Relaxed structures: ScAlO3

The Al and Sc atoms of ScAlO3 were arranged in different patterns on the sites that they share. All patterns used one cell of 20 atoms with 8 of these sites, and the atoms and the lattice relaxed.

ScAlO3 (R3), R3 order with 71% unlike pairs, relaxed in PBEsol (Quantum ESPRESSO):
{"group": "R3", "cell": {"a": 5.062, "c": 26.952}, "sites": [["Al", "3a", 0, 0, 0.0739], ["Al", "3a", 0, 0, 0.1775], ["Al", "3a", 0, 0, 0.323], ["Al", "3a", 0, 0, 0.5738], ["O", "9b", 0.0092, 0.6703, 0.5418], ["O", "9b", 0.054, 0.352, 0.2905], ["O", "9b", 0.0549, 0.7078, 0.0392], ["O", "9b", 0.0573, 0.3786, 0.7905], ["Sc", "3a", 0, 0, 0.4286], ["Sc", "3a", 0, 0, 0.6801], ["Sc", "3a", 0, 0, 0.8248], ["Sc", "3a", 0, 0, 0.9324]]}

ScAlO3 (R-3), R3 order with 57% unlike pairs, relaxed in PBEsol (Quantum ESPRESSO):
{"group": "R-3", "cell": {"a": 5.035, "c": 13.686}, "sites": [["Al", "6c", 0, 0, 0.1527], ["O", "18f", 0.0198, 0.6425, 0.4216], ["Sc", "6c", 0, 0, 0.3617]]}

ScAlO3 (R32), R3 order with 43% unlike pairs, relaxed in PBEsol (Quantum ESPRESSO):
{"group": "R32", "cell": {"a": 5.064, "c": 13.57}, "sites": [["Al", "6c", 0, 0, 0.1029], ["O", "9d", 0, 0.7186, 0], ["O", "9e", 0, 0.327, 0.5], ["Sc", "6c", 0, 0, 0.3938]]}
